Lu4Ni9As5 (R-3m)

The starting structure is that of Y4Rh9Si5 (R-3m), with Rh replaced by Ni, Y replaced by Lu, and Si replaced by As.

Method
VASP relaxed the atoms and the lattice in PBE, with PBE PAW potentials (Ni_pv, As, Lu_3), a 520 eV cutoff, Gaussian smearing of 0.1 eV and 6×6×6 k-points along the computed cell's own vectors. The spins are collinear and spin–orbit coupling is left out, so no moment has an orbital part. An atom's moment is the part within a sphere round it, so the atoms' moments needn't add up to the cell's.

Computing times, on virtual CPUs of a shared Intel Xeon server
Method | k-points | Work | Runs | Total CPU time
PBE (VASP) | 6×6×6 | 1 cell of 18 atoms, relaxed | 4 | 6.2 h
A total includes any relaxation, mostly from another method's geometry, and further runs for band edges, spin states, other properties or references, whose cells and meshes can differ.

The PBE formation energy is against the pure elements, each relaxed by the same method, and has no fitted corrections. In a test on known compounds, such values lay typically 0.05 eV per atom from measured enthalpies, and over 0.18 in one case of ten. It doesn't show whether the crystal is stable against other compounds.

Results
Net spin moment of the 18-atom cell: PBE gives 0.00 μB
Formation energy: PBE gives −0.557 eV/atom
Volume: PBE gives 14.99 Å³ per atom

In PBE the state given has no atom with a moment of 0.1 μB or more, and no gap or one of under 0.1 eV. Its spins started with sizes of 1.5 μB on Ni. The crystal was first relaxed from a start with parallel spins, and two other patterns of signs were then tried at that geometry. Both ended with much the same moments as the first. An order that wasn't tried may lie lower. The relaxation kept the symmetry of the atoms and their starting spins. Any distortions of under 0.02 Å were then averaged out.

Structure
The crystal is trigonal (R-3m). Its 18-atom cell in fractional coordinates:
a, b, c = 5.226, 5.226, 11.803 Å; α, β, γ = 102.79°, 90°, 60°
Ni 0.3875 0.2251 0.3299
Ni 0.6125 0.2826 0.6701
Ni 0 0.5 0
Ni 0.1049 0.2826 0.6701
Ni 0.5 0 0
Ni 0.3875 0.7174 0.3299
Ni 0.5 0.5 0
Ni 0.6125 0.7749 0.6701
Ni 0.8951 0.7174 0.3299
As 0.7222 0.5556 0.8334
As 0.5 0 0.5
As 0.6113 0.7774 0.1661
As 0.2778 0.4444 0.1666
As 0.3887 0.2226 0.8339
Lu 0.0505 0.899 0.8486
Lu 0.1489 0.7023 0.5534
Lu 0.8511 0.2977 0.4466
Lu 0.9495 0.101 0.1514

Spin moments in μB, in the same order of atoms:
PBE: 0.00 0.00 0.00 0.00 0.00 0.00 0.00 0.00 0.00 0.00 0.00 0.00 0.00 0.00 0.00 0.00 0.00 0.00